Relaxed structures: ScAlN2

Films of ScAlN2 with (010) faces were cut to different thicknesses. Each has the bulk's composition, and bare surfaces. Indices refer to the conventional cell of the ordered crystal (C2/m). On the cubic axes of the simpler crystal in which Al and Sc aren't told apart, (010) is of the type {110}. The in-plane lattice was held at the bulk's, and all atoms relaxed.

The (010) surface of ScAlN2 (C2/m), 4.5 Å film, relaxed in PBEsol (GPAW):
24
Lattice="5.2585 -0.0009 0 -1.6507 9.8956 0 0 0 16.0243" pbc="T T F"
Sc 4.203 1.197 6.494
N 1.37 2.541 6.51
N -0.825 4.948 6.53
N 2.237 7.354 6.51
Sc -0.595 8.697 6.494
N 2.629 0 6.674
Al 2.809 3.798 6.684
Al 0.798 6.097 6.684
N 0 0 8.012
Al 1.826 1.306 8.012
N 3.667 2.492 8.012
Sc 0.201 3.617 8.012
N 1.804 4.947 8.012
Sc 3.407 6.277 8.012
N -0.059 7.403 8.012
Al 1.782 8.588 8.012
Al 2.809 3.798 9.341
Al 0.798 6.097 9.341
N 2.629 0 9.351
Sc 4.203 1.197 9.531
N 1.37 2.541 9.514
N -0.825 4.948 9.494
N 2.237 7.354 9.514
Sc -0.595 8.697 9.531

The (010) surface of ScAlN2 (C2/m), 7.6 Å film, relaxed in PBEsol (GPAW):
40
Lattice="5.2585 -0.0009 0 -1.6507 9.8956 0 0 0 19.0487" pbc="T T F"
Sc 4.211 1.227 6.491
N 1.265 2.544 6.537
N -0.825 4.948 6.535
N 2.342 7.35 6.537
Sc -0.603 8.667 6.491
N 2.629 0 6.694
Al 2.725 3.769 6.776
Al 0.883 6.126 6.776
N 0 0 7.848
Sc 0.113 3.665 7.924
Sc 3.494 6.229 7.924
Al 1.791 1.274 7.959
N 3.559 2.497 8.017
N 0.048 7.398 8.017
Al 1.817 8.621 7.959
N 1.804 4.947 8.081
N 2.629 0 9.524
Sc 4.386 1.216 9.524
N 1.082 2.377 9.524
Al 2.719 3.717 9.524
N -0.825 4.948 9.524
Al 0.889 6.177 9.524
N 2.526 7.518 9.524
Sc -0.778 8.679 9.524
N 3.559 2.497 11.031
N 1.804 4.947 10.968
N 0.048 7.398 11.031
Al 1.791 1.274 11.09
Sc 0.113 3.665 11.125
Sc 3.494 6.229 11.125
Al 1.817 8.621 11.09
N 0 0 11.2
Al 2.725 3.769 12.273
Al 0.883 6.126 12.273
N 2.629 0 12.355
N 1.265 2.544 12.512
N -0.825 4.948 12.513
N 2.342 7.35 12.512
Sc 4.211 1.227 12.557
Sc -0.603 8.667 12.557
